Crystal record: BaSrH3NO6 (P-6)

This crystal was derived from Ba2H3NO6 (P-62m) by replacing 50% of the Ba by Sr in an ordered pattern.

How was it computed?
Structure relaxed by PBE in the program VASP. Also run on that structure: the hybrid HSE06@PBE (GPAW). Relaxed separately: the machine-learned potential MACE-MPA-0 and rSCAN (VASP).

Computing times, on virtual CPUs of a shared server
Method | k-points | One run
PBE (VASP) | 4×4×7 | not given
rSCAN (VASP) | 4×4×7 | not given
HSE06@PBE (GPAW) | 2×2×4 | 3.2 min on 2 CPUs
MACE-MPA-0 | n/a | under 1 s on 1 CPU
One run is the wall time to compute the 12-atom cell from scratch, at fixed geometry with those k-points, plus any analysis of its bands, orbitals and charges, which differs between methods.

Where are the atoms?
{"space_group": "P-6 (No. 174)", "abc_angstrom": [6.895, 6.895, 3.711], "angles": [90, 90, 120], "sites": [["H", "3k", 0.0249, 0.3245, 0.5], ["N", "1a", 0, 0, 0], ["O", "3j", 0.1805, 0.1873, 0], ["O", "3k", 0.0184, 0.4626, 0.5], ["Sr", "1c", 0.3333, 0.6667, 0], ["Ba", "1e", 0.6667, 0.3333, 0]]}

N has 3 O at 1.27 Å.

What does the calculation predict?
Property | Method and value
Band gap (eV) | PBE gives 2.86, HSE06@PBE gives 4.84, rSCAN gives 3.18
Formation energy (eV/atom) | PBE gives −1.562, MACE-MPA-0 gives −1.718
Volume per atom (Å³) | PBE gives 12.73, MACE-MPA-0 gives 12.83, rSCAN gives 12.16
Mean static permittivity | PBE gives 9.6
Harmonic-mean electron mass (m_e) | PBE gives 3.129, rSCAN gives 2.916
Mean electronic permittivity | PBE gives 2.82

In PBE the gap is indirect; the valence edge is mainly O p; the conduction edge is mainly O p and N p.

What is known of its stability?
At 0 K, PBE finds it unstable against strain.